Relaxed structures: In4P2AsSb

In In4P2AsSb, one As atom in 4 (site 2 of 2) was replaced by Si, S or Se. All runs used one cell of 32 atoms, in which the atoms and the lattice relaxed.

In4P2AsSb (started in Cm), relaxed in SG4 (VASP):
32
Lattice="-0.0002 8.5841 0.0003 -0.6666 -4.2918 7.4339 14.0885 -2.1463 -0.0218" pbc="T T T"
P 2.632 0 0.202
P 2.632 4.292 0.202
In 10.277 0 1.032
In 10.277 4.292 1.032
Sb 13.062 -0.001 1.161
Sb 13.062 4.291 1.161
In 6.867 -2.145 1.954
In 6.867 2.147 1.954
P 9.426 -2.146 2.147
P 9.426 2.146 2.147
In 3.268 0 2.697
In 3.268 4.292 2.697
P 5.824 0.001 2.95
P 5.824 4.293 2.95
In -0.215 -2.146 3.827
In -0.215 2.146 3.827
As 2.399 -2.146 3.979
As 2.399 2.146 3.98
In 10.357 -2.146 4.53
In 10.356 2.146 4.53
P 12.895 -2.146 4.82
P 12.894 2.146 4.82
In 6.337 0.001 5.455
In 6.337 4.293 5.455
Sb 9.115 -4.292 5.744
Sb 9.115 0 5.744
In 2.938 -2.146 6.581
In 2.938 2.146 6.581
As 5.55 -2.145 6.79
As 5.55 2.147 6.79
In -0.567 -0.001 7.3
In -0.567 4.291 7.3

In4P2AsSb (Cm), relaxed in r2SCAN+D3(BJ) (our DFT code):
{"group": "Cm", "cell": {"a": 28.19, "b": 4.303, "c": 7.462, "beta": 95.15}, "sites": [["As", "2a", 0.2817, 0, 0.0865], ["As", "2a", 0.4025, 0, 0.4648], ["In", "2a", 0.1184, 0, 0.388], ["In", "2a", 0.1315, 0.5, 0.8588], ["In", "2a", 0.2502, 0, 0.7373], ["In", "2a", 0.2571, 0.5, 0.2633], ["In", "2a", 0.3749, 0, 0.1151], ["In", "2a", 0.3753, 0.5, 0.6355], ["In", "2a", 0.4958, 0, 0.4853], ["In", "2a", 0.497, 0.5, 0.017], ["P", "2a", 0.0271, 0, 0.3486], ["P", "2a", 0.1587, 0, 0.7101], ["P", "2a", 0.2837, 0.5, 0.6012], ["P", "2a", 0.4058, 0.5, 0.9721], ["Sb", "2a", 0.0324, 0.5, 0.8415], ["Sb", "2a", 0.1578, 0.5, 0.2248]]}

Si substituting for As (site 2 of 2) in In4P2AsSb (Cm), 1 in 4, relaxed in r2SCAN (our DFT code):
32
Lattice="-0.0002 8.5228 0.0002 -0.7074 -4.2612 7.5141 14.2474 -2.1311 -0.0854" pbc="T T T"
P 2.657 0 0.204
P 2.664 4.261 0.205
In 10.376 -0.004 1.002
In 10.389 4.264 1
Sb 13.178 0.001 1.12
Sb 13.197 4.259 1.116
In 6.904 6.391 1.843
In 6.891 2.131 1.924
P 9.503 -2.133 2.145
P 9.492 2.133 2.137
In 3.314 0.014 2.719
In 3.32 4.247 2.719
P 5.886 -0.016 2.967
P 5.888 4.278 2.967
In -0.204 -2.137 3.854
In -0.21 2.137 3.853
As 2.412 -2.133 4.012
As 2.396 2.133 4.03
In 10.492 -2.133 4.506
In 10.443 2.131 4.532
P 13.036 -2.133 4.817
P 13.004 2.132 4.816
In 6.349 0.07 5.492
In 6.348 4.192 5.492
Sb 9.154 -4.238 5.775
Sb 9.157 -0.025 5.775
In 2.962 -2.131 6.633
In 3.02 2.132 6.652
As 5.59 -2.13 6.81
Si 5.573 2.131 6.84
In -0.567 -0.008 7.374
In -0.577 4.269 7.369

Si substituting for As (site 2 of 2) in In4P2AsSb (Cm), 1 in 4, relaxed in PBEsol (our DFT code):
32
Lattice="-0.0002 8.4742 0.0002 -0.7029 -4.2369 7.4779 14.1716 -2.119 -0.0837" pbc="T T T"
P 2.641 -0.001 0.201
P 2.649 4.238 0.203
In 10.313 -0.002 0.998
In 10.326 4.239 0.997
Sb 13.1 0.001 1.116
Sb 13.119 4.235 1.111
In 6.875 -2.119 1.843
In 6.858 2.119 1.918
P 9.451 -2.121 2.142
P 9.44 2.12 2.137
In 3.293 0.014 2.7
In 3.3 4.223 2.7
P 5.852 -0.017 2.947
P 5.855 4.254 2.948
In -0.198 -2.127 3.833
In -0.203 2.127 3.832
As 2.408 -2.121 3.996
As 2.393 2.121 4.018
In 10.447 -2.12 4.488
In 10.389 2.119 4.518
P 12.974 -2.12 4.792
P 12.936 2.12 4.791
In 6.307 0.071 5.458
In 6.307 4.167 5.458
Sb 9.097 -4.209 5.747
Sb 9.1 -0.029 5.747
In 2.951 -2.119 6.608
In 3.01 2.12 6.628
As 5.571 -2.118 6.779
Si 5.554 2.119 6.815
In -0.566 -0.009 7.337
In -0.577 4.246 7.331

Si substituting for As (site 2 of 2) in In4P2AsSb (Cm), 1 in 4, relaxed in SG4 (VASP):
32
Lattice="-0.0003 8.4518 0.0002 -0.7051 -4.2257 7.4706 14.1596 -2.1135 -0.0889" pbc="T T T"
P 2.635 -0.001 0.199
P 2.645 4.227 0.201
In 10.29 -0.003 0.992
In 10.305 4.228 0.991
Sb 13.078 -0.001 1.11
Sb 13.099 4.223 1.105
In 6.873 -2.113 1.844
In 6.853 2.113 1.92
P 9.441 -2.116 2.145
P 9.428 2.115 2.136
In 3.287 0.015 2.691
In 3.295 4.211 2.691
P 5.841 -0.018 2.937
P 5.845 4.244 2.938
In -0.191 -2.121 3.828
In -0.196 2.123 3.826
As 2.413 -2.116 3.996
As 2.399 2.116 4.02
In 10.452 -2.114 4.48
In 10.387 2.114 4.509
P 12.971 -2.114 4.779
P 12.927 2.114 4.777
In 6.287 0.074 5.443
In 6.287 4.153 5.443
Sb 9.079 -4.195 5.733
Sb 9.081 -0.031 5.733
In 2.952 -2.114 6.607
In 3.012 2.115 6.629
As 5.571 -2.113 6.774
Si 5.555 2.114 6.812
In -0.568 -0.01 7.328
In -0.579 4.234 7.318

Si substituting for As (site 2 of 2) in In4P2AsSb (Cm), 1 in 4, relaxed in r2SCAN+D3(BJ) (our DFT code):
32
Lattice="-0.0002 8.4801 0.0001 -0.7012 -4.2399 7.4796 14.1746 -2.1205 -0.08" pbc="T T T"
P 2.642 0 0.203
P 2.65 4.24 0.205
In 10.319 -0.003 0.999
In 10.332 4.243 0.998
Sb 13.107 0.001 1.12
Sb 13.126 4.238 1.117
In 6.873 6.36 1.838
In 6.857 2.12 1.918
P 9.455 -2.123 2.143
P 9.443 2.122 2.134
In 3.296 0.014 2.705
In 3.302 4.226 2.705
P 5.856 -0.017 2.953
P 5.859 4.257 2.953
In -0.198 -2.127 3.836
In -0.206 2.127 3.835
As 2.406 -2.122 3.997
As 2.389 2.122 4.015
In 10.445 -2.122 4.49
In 10.393 2.12 4.516
P 12.974 -2.122 4.8
P 12.94 2.121 4.799
In 6.314 0.07 5.466
In 6.313 4.171 5.466
Sb 9.106 -4.216 5.751
Sb 9.109 -0.026 5.751
In 2.951 -2.121 6.606
In 3.009 2.122 6.624
As 5.569 -2.12 6.783
Si 5.552 2.12 6.814
In -0.564 -0.008 7.341
In -0.574 4.248 7.335

S substituting for As (site 2 of 2) in In4P2AsSb (Cm), 1 in 4, relaxed in r2SCAN (our DFT code):
32
Lattice="0.0011 8.666 -0.0026 -0.662 -4.3353 7.5085 14.1314 -2.1647 -0.0076" pbc="T T T"
P 2.687 -0.006 0.208
P 2.679 4.341 0.205
In 10.358 0.004 1.069
In 10.333 4.33 1.067
Sb 13.163 0 1.185
Sb 13.129 4.338 1.184
In 6.873 -2.169 1.998
In 6.904 2.166 1.96
P 9.445 -2.162 2.155
P 9.475 2.163 2.178
In 3.265 -0.012 2.734
In 3.259 4.346 2.733
P 5.841 0.011 2.98
P 5.837 4.32 2.979
In -0.242 -2.158 3.872
In -0.223 2.155 3.877
As 2.387 -2.164 4.018
As 2.418 2.165 4.006
In 10.321 -2.164 4.592
In 10.39 2.166 4.587
P 12.9 -2.162 4.896
P 12.944 2.164 4.892
In 6.374 -0.029 5.501
In 6.379 4.353 5.5
Sb 9.153 -4.357 5.843
Sb 9.145 0.026 5.84
In 2.931 -2.166 6.626
In 2.925 2.163 6.611
S 5.544 2.164 6.836
As 5.553 -2.169 6.861
In -0.549 0.009 7.371
In -0.537 4.319 7.374

S substituting for As (site 2 of 2) in In4P2AsSb (Cm), 1 in 4, relaxed in PBEsol (our DFT code):
32
Lattice="0.0016 8.6212 -0.0033 -0.6599 -4.3136 7.4717 14.0565 -2.1526 -0.0095" pbc="T T T"
P 2.671 -0.006 0.205
P 2.661 4.319 0.201
In 10.302 0.006 1.064
In 10.273 4.307 1.062
Sb 13.093 0.002 1.176
Sb 13.056 4.316 1.175
In 6.836 -2.159 1.989
In 6.871 2.154 1.957
P 9.396 -2.15 2.144
P 9.427 2.152 2.172
In 3.244 -0.012 2.715
In 3.236 4.324 2.713
P 5.806 0.012 2.961
P 5.801 4.296 2.959
In -0.24 -2.145 3.852
In -0.22 2.142 3.858
As 2.378 -2.152 4.002
As 2.41 2.153 3.986
In 10.262 -2.152 4.567
In 10.342 2.156 4.565
P 12.825 -2.15 4.864
P 12.881 2.153 4.861
In 6.335 -0.024 5.472
In 6.339 4.324 5.469
Sb 9.102 -4.335 5.814
Sb 9.095 0.029 5.81
In 2.917 -2.156 6.599
In 2.917 2.151 6.581
As 5.529 -2.159 6.832
S 5.522 2.153 6.806
In -0.55 0.01 7.329
In -0.536 4.295 7.334

S substituting for As (site 2 of 2) in In4P2AsSb (Cm), 1 in 4, relaxed in SG4 (VASP):
32
Lattice="0.003 8.6109 -0.0061 -0.6596 -4.311 7.4653 14.0338 -2.1477 -0.0088" pbc="T T T"
P 2.667 -0.008 0.203
P 2.657 4.314 0.197
In 10.278 0.007 1.063
In 10.249 4.301 1.061
Sb 13.07 0.005 1.174
Sb 13.031 4.313 1.174
In 6.826 -2.159 1.992
In 6.863 2.152 1.962
P 9.379 -2.145 2.143
P 9.413 2.15 2.175
In 3.237 -0.013 2.708
In 3.226 4.319 2.704
P 5.788 4.291 2.949
P 5.795 0.011 2.954
In -0.236 -2.141 3.852
In -0.215 2.137 3.854
As 2.381 -2.148 4.002
As 2.413 2.15 3.983
In 10.249 -2.15 4.561
In 10.337 2.155 4.561
P 12.806 -2.144 4.858
P 12.868 2.152 4.853
In 6.318 -0.026 5.462
In 6.321 4.315 5.453
Sb 9.082 -4.33 5.806
Sb 9.078 0.032 5.801
In 2.915 -2.156 6.599
In 2.916 2.145 6.577
As 5.527 -2.16 6.83
S 5.516 2.15 6.801
In -0.549 0.009 7.317
In -0.535 4.286 7.323

S substituting for As (site 2 of 2) in In4P2AsSb (Cm), 1 in 4, relaxed in r2SCAN+D3(BJ) (our DFT code):
32
Lattice="0.0013 8.6251 -0.0024 -0.6595 -4.3147 7.4717 14.0576 -2.1541 -0.0092" pbc="T T T"
P 2.673 -0.006 0.206
P 2.666 4.321 0.204
In 10.301 0.004 1.062
In 10.274 4.31 1.06
Sb 13.093 0.001 1.178
Sb 13.058 4.318 1.177
In 6.835 -2.158 1.985
In 6.868 2.155 1.952
P 9.394 -2.151 2.145
P 9.425 2.153 2.167
In 3.245 -0.012 2.719
In 3.241 4.325 2.718
P 5.808 0.011 2.961
P 5.807 4.301 2.961
In -0.239 -2.147 3.854
In -0.218 2.144 3.859
As 2.378 -2.153 4
As 2.41 2.155 3.987
In 10.269 -2.153 4.569
In 10.338 2.155 4.564
P 12.834 -2.151 4.869
P 12.879 2.154 4.863
In 6.334 -0.025 5.472
In 6.34 4.33 5.473
Sb 9.102 -4.336 5.812
Sb 9.093 0.027 5.809
In 2.918 -2.156 6.596
In 2.912 2.153 6.581
As 5.528 -2.159 6.828
S 5.517 2.154 6.805
In -0.547 0.01 7.335
In -0.536 4.299 7.337

S substituting for As (site 2 of 2) in In4P2AsSb (Cm), 1 in 4, relaxed in HSE06 (our DFT code):
32
Lattice="-0.0017 8.659 0.0002 -0.6647 -4.3292 7.492 14.1303 -2.1675 -0.0161" pbc="T T T"
P 2.675 -0.007 0.203
P 2.679 4.334 0.208
In 10.352 -0.003 1.051
In 10.333 4.33 1.05
Sb 13.153 -0.003 1.173
Sb 13.129 4.326 1.175
In 6.872 -2.164 1.98
In 6.902 2.162 1.959
P 9.449 -2.164 2.148
P 9.474 2.161 2.157
In 3.28 -0.01 2.728
In 3.284 4.339 2.73
P 5.849 0.008 2.976
P 5.855 4.32 2.978
In -0.241 -2.158 3.866
In -0.233 2.157 3.871
As 2.39 -2.166 4.004
As 2.407 2.164 3.992
In 10.33 -2.166 4.576
In 10.366 2.161 4.573
P 12.911 -2.166 4.88
P 12.926 2.16 4.871
In 6.352 -0.007 5.501
In 6.358 4.338 5.502
Sb 9.141 -4.348 5.814
Sb 9.133 0.014 5.812
In 2.94 -2.165 6.613
In 2.923 2.164 6.598
As 5.558 -2.166 6.843
S 5.518 2.166 6.824
In -0.548 0.008 7.361
In -0.553 4.321 7.36

Se substituting for As (site 2 of 2) in In4P2AsSb (Cm), 1 in 4, relaxed in r2SCAN (our DFT code):
32
Lattice="-0.0015 8.7008 0.002 -0.6652 -4.3486 7.5128 14.1645 -2.1777 -0.0144" pbc="T T T"
P 2.67 0.003 0.209
P 2.665 4.346 0.21
In 10.365 0.004 1.069
In 10.354 4.345 1.069
Sb 13.171 -0.005 1.177
Sb 13.156 4.35 1.178
In 6.923 2.175 1.968
In 6.919 -2.175 2.064
P 9.488 -2.175 2.165
P 9.494 2.172 2.174
In 3.266 -0.014 2.737
In 3.265 4.366 2.738
P 5.851 0.01 2.975
P 5.851 4.339 2.977
In -0.245 -2.171 3.871
In -0.232 2.173 3.874
As 2.389 -2.174 4.014
As 2.411 2.175 3.995
In 10.384 -2.174 4.598
In 10.406 2.173 4.585
P 12.953 -2.174 4.89
P 12.966 2.171 4.888
In 6.42 -0.087 5.478
In 6.423 4.437 5.481
Sb 9.194 -4.365 5.836
Sb 9.187 0.013 5.836
In 2.927 -2.173 6.625
In 2.849 2.176 6.613
Se 5.572 2.174 6.844
As 5.554 -2.175 6.87
In -0.566 0.006 7.385
In -0.562 4.347 7.384

Se substituting for As (site 2 of 2) in In4P2AsSb (Cm), 1 in 4, relaxed in PBEsol (our DFT code):
32
Lattice="-0.0021 8.6618 0.0032 -0.667 -4.3279 7.4675 14.0934 -2.1689 -0.0248" pbc="T T T"
P 2.653 0.002 0.202
P 2.646 4.325 0.204
In 10.311 0.005 1.058
In 10.296 4.326 1.058
Sb 13.103 -0.007 1.155
Sb 13.084 4.328 1.157
In 6.893 2.166 1.964
In 6.884 -2.164 2.058
P 9.441 -2.165 2.146
P 9.448 2.162 2.158
In 3.244 -0.015 2.713
In 3.241 4.347 2.716
P 5.814 0.013 2.947
P 5.813 4.318 2.95
In -0.245 -2.159 3.847
In -0.232 2.163 3.851
As 2.378 -2.164 3.989
As 2.4 2.164 3.969
In 10.327 -2.164 4.565
In 10.358 2.163 4.554
P 12.882 -2.165 4.842
P 12.902 2.161 4.842
In 6.379 -0.084 5.44
In 6.383 4.418 5.444
Sb 9.144 -4.347 5.793
Sb 9.135 0.014 5.793
In 2.908 -2.162 6.589
In 2.838 2.166 6.577
As 5.525 -2.164 6.833
Se 5.549 2.165 6.805
In -0.572 0.008 7.335
In -0.566 4.327 7.337

Se substituting for As (site 2 of 2) in In4P2AsSb (Cm), 1 in 4, relaxed in SG4 (VASP):
32
Lattice="-0.0018 8.6555 0.0031 -0.6638 -4.3249 7.4579 14.056 -2.1669 -0.0217" pbc="T T T"
P 2.648 0.002 0.2
P 2.639 4.323 0.202
In 10.269 0.005 1.061
In 10.255 4.321 1.06
Sb 13.063 -0.008 1.157
Sb 13.043 4.327 1.158
In 6.875 2.165 1.971
In 6.869 -2.163 2.07
P 9.419 -2.164 2.147
P 9.424 2.162 2.161
In 3.232 -0.013 2.705
In 3.226 4.345 2.709
P 5.797 0.013 2.94
P 5.794 4.315 2.944
In -0.243 -2.156 3.842
In -0.227 2.161 3.848
As 2.379 -2.16 3.986
As 2.403 2.163 3.966
In 10.342 2.163 4.548
In 10.307 -2.164 4.561
P 12.854 -2.162 4.837
P 12.877 2.16 4.836
In 6.359 -0.089 5.427
In 6.36 4.417 5.433
Sb 9.119 -4.346 5.785
Sb 9.113 0.016 5.783
In 2.902 -2.16 6.586
In 2.834 2.165 6.573
As 5.517 -2.162 6.831
Se 5.544 2.161 6.801
In -0.572 0.008 7.324
In -0.562 4.323 7.324

Se substituting for As (site 2 of 2) in In4P2AsSb (Cm), 1 in 4, relaxed in r2SCAN+D3(BJ) (our DFT code):
32
Lattice="-0.0021 8.6545 0.003 -0.6597 -4.3245 7.4792 14.0899 -2.167 -0.0113" pbc="T T T"
P 2.656 0.002 0.209
P 2.652 4.323 0.211
In 10.305 0.004 1.066
In 10.293 4.322 1.067
Sb 13.098 -0.007 1.176
Sb 13.082 4.325 1.178
In 6.886 2.164 1.962
In 6.882 -2.163 2.054
P 9.438 -2.163 2.161
P 9.443 2.16 2.17
In 3.247 -0.014 2.723
In 3.246 4.343 2.726
P 5.819 0.01 2.96
P 5.819 4.317 2.963
In -0.239 -2.158 3.853
In -0.226 2.161 3.856
As 2.381 -2.162 4
As 2.404 2.163 3.98
In 10.334 -2.162 4.58
In 10.356 2.161 4.569
P 12.89 -2.163 4.872
P 12.902 2.159 4.869
In 6.383 -0.084 5.451
In 6.387 4.413 5.455
Sb 9.146 -4.342 5.812
Sb 9.137 0.012 5.812
In 2.915 -2.161 6.599
In 2.838 2.165 6.586
As 5.53 -2.163 6.843
Se 5.547 2.163 6.818
In -0.561 0.007 7.352
In -0.558 4.325 7.351

Se substituting for As (site 2 of 2) in In4P2AsSb (Cm), 1 in 4, relaxed in HSE06 (our DFT code):
32
Lattice="-0.0058 8.6738 0.0068 -0.6623 -4.3306 7.5023 14.1963 -2.1779 -0.0113" pbc="T T T"
P 2.666 0.002 0.211
P 2.666 4.33 0.217
In 10.395 -0.003 1.065
In 10.385 4.33 1.067
Sb 13.197 -0.012 1.183
Sb 13.185 4.326 1.187
In 6.939 -2.166 2.047
In 6.942 2.168 1.967
P 9.512 -2.173 2.168
P 9.515 2.162 2.172
In 3.287 -0.012 2.736
In 3.291 4.352 2.74
P 5.869 0.008 2.975
P 5.873 4.327 2.982
In -0.243 -2.162 3.869
In -0.239 2.169 3.873
As 2.392 -2.169 4.008
As 2.403 2.17 3.992
In 10.415 -2.17 4.593
In 10.418 2.163 4.586
P 12.987 -2.174 4.893
P 12.982 2.16 4.89
In 6.431 -0.07 5.477
In 6.435 4.415 5.484
Sb 9.212 -4.35 5.828
Sb 9.203 0.003 5.83
In 2.944 -2.163 6.617
In 2.859 2.173 6.608
Se 5.567 2.169 6.839
As 5.571 -2.167 6.859
In -0.56 0.008 7.379
In -0.568 4.34 7.379
